Relaxed structures from a DFT study of interstitial Cl in MgAl2O4 (Fd-3m)

They can include metastable forms and reference structures, such as a clean host or a free molecule. Learned potentials proposed many of the starting structures, and made any amorphous part.

A periodic cell (Al24ClMg12O48, net moment 1 μB), relaxed in DD-RSH-CAM:
85
Lattice="-8.0847 -4.0424 4.0424 -4.0424 4.0424 8.0847 -4.0424 8.0847 -4.0424" pbc="T T T"
Al -4.052 6.108 -2.06
O -5.93 6.236 -1.945
Al -2.067 2.041 -0.091
O -9.995 3.996 -0.098
Al -8.029 4.1 -0.05
O -4.129 6.226 -0.13
O -5.927 8.009 -0.136
O -6.104 4.223 0.044
Al -6.018 6.108 -0.038
O -3.919 1.949 0.093
O -7.932 6.005 0.074
Mg -7.098 1.116 1.042
Mg -11.19 5.217 0.968
Mg -7.02 9.116 1.007
O -10.271 1.979 1.818
O -7.809 4.156 1.799
O -3.895 0.176 1.913
O -2.096 1.95 1.856
O -6.126 5.998 1.875
Al -1.988 0.057 1.996
Al -3.96 2.087 1.984
Al -5.973 4.082 1.953
Al -8 6.036 2.002
O -8.253 7.957 2.047
O -8.229 -0.085 2.089
O -5.84 2.186 2.098
O -12.199 3.973 2.117
O -4.074 3.987 2.109
O -9.747 5.62 2.248
Mg -9.561 3.662 2.512
Mg -5.045 -0.942 3.018
Mg -5.044 7.112 3.035
O -8.277 -1.917 3.794
O -10.074 -0.119 3.8
Cl -8.192 2.294 3.82
O -4.072 2.172 3.919
O -5.856 3.972 3.898
O -8.138 6.243 3.934
O -9.984 7.995 3.862
Al -8.173 -0.097 4
Al -5.887 2.099 3.973
Al -3.969 4.105 4.01
Al -10.106 6.064 4.038
Al -8.086 8.11 4.018
O -6.239 0.255 4.099
Al -12.14 4.092 4.082
O -6.193 8.257 4.099
O -8.012 10.021 4.08
O -10.285 4.188 4.249
O -12.041 5.99 4.21
Mg -10.992 1.089 5.036
Mg -7.081 5.039 5
Mg -11.089 9.126 5.047
O -8.49 0.489 5.712
O -6.263 1.972 5.905
O -3.924 4.189 5.916
O -7.988 8.257 5.89
O -7.263 -1.109 5.977
Al -6.016 0.155 6.022
O -12.061 4.243 6
O -10.223 6.025 5.953
Al -6.091 8.131 5.995
Al -10.165 4.143 6.113
Al -12.141 6.127 6.06
O -5.988 6.195 6.084
Al -8.196 2.17 6.195
O -8.214 4.01 6.224
O -14.051 6.25 6.171
O -12.243 8.037 6.166
O -10.086 2.313 6.266
Mg -9.014 -0.949 7.007
Mg -5.067 3.099 7.04
Mg -9.051 7.12 7.039
O -12.246 6.246 7.947
O -8.21 2.197 8.017
O -9.994 4.026 8.037
Al -14.175 6.122 8.038
Al -10.133 2.11 8.125
Al -8.106 4.118 8.12
O -10.182 0.183 8.192
O -12.011 1.951 8.191
O -6.191 4.193 8.17
Al -12.172 2.05 10.039
O -10.238 1.967 10.006
Al -10.106 0.064 10.097

A periodic cell (Al24ClMg12O48, charge +2, atomic moments summing to 0.9 μB), relaxed in r2SCAN:
85
Lattice="-8.0847 -4.0424 4.0424 -4.0424 4.0424 8.0847 -4.0424 8.0847 -4.0424" pbc="T T T"
Al -4.065 6.012 -2.034
Al -6.026 8.086 -2.035
O -5.919 6.191 -1.918
Al -2.066 1.993 -0.061
O -4.133 6.176 -0.113
O -5.905 7.983 -0.126
O -9.981 3.936 0.034
Al -8.023 4.044 -0.031
Al -6.025 6.073 -0.006
O -3.921 1.889 0.11
O -6.122 4.156 0.122
O -7.931 5.963 0.106
Mg -11.256 5.184 0.847
Mg -7.048 1.04 1.059
Mg -6.984 9.069 1.053
O -3.881 0.119 1.934
O -10.261 1.889 1.879
O -2.052 1.892 1.877
O -7.946 4.214 1.864
O -6.129 5.96 1.913
Al -3.929 2.025 2.001
Al -5.905 4.075 2.001
Al -8.034 6.11 2.008
O -8.213 -0.091 2.132
O -12.088 3.935 2.123
O -4.044 3.94 2.131
O -10 6.048 2.102
O -8.223 7.973 2.086
O -5.829 2.138 2.155
Mg -9.957 3.779 2.271
Mg -5.018 -0.995 3.029
Mg -5.016 7.065 3.061
Cl -8.122 2.818 3.287
O -8.276 -1.897 3.834
O -10.051 -0.165 3.9
O -3.988 2.128 3.94
O -5.826 3.919 3.936
O -8.19 6.167 3.904
O -10.003 7.958 3.9
Al -8.141 -0.102 4.031
Al -3.932 4.063 4.049
Al -8.085 8.074 4.027
O -6.21 0.151 4.118
Al -5.776 1.994 4.061
Al -12.136 4.039 4.102
Al -10.097 6.078 4.084
O -6.181 8.184 4.125
O -7.986 9.975 4.125
O -10.239 4.168 4.175
O -12.006 5.953 4.192
O -8.367 1.688 4.409
Mg -11.038 1.054 5.031
Mg -7.083 4.997 5.013
Mg -11.08 9.072 5.086
O -6.2 1.914 5.889
O -7.993 8.175 5.923
O -7.951 0.035 5.979
O -3.9 4.144 5.972
O -12.003 4.156 5.99
O -10.193 5.953 5.973
Al -6.078 8.067 6.044
Al -6.081 -0.028 6.054
Al -10.088 4.034 6.105
Al -12.1 6.062 6.1
O -5.977 6.155 6.114
Al -14.13 8.097 6.092
Al -8.097 1.985 6.229
O -8.18 3.891 6.196
O -14.013 6.199 6.21
O -12.227 7.987 6.208
O -10.003 2.131 6.274
Mg -5.055 3.019 7.049
Mg -9.098 -1.035 7.116
Mg -9.06 7.059 7.084
O -9.97 3.945 8.026
O -12.211 6.184 8
O -8.167 2.125 8.053
Al -8.069 4.041 8.118
Al -14.137 6.024 8.07
O -10.154 0.132 8.239
O -11.984 1.912 8.208
Al -10.093 2.045 8.155
O -6.147 4.135 8.188
O -10.22 1.914 10.058
Al -12.153 2.022 10.055
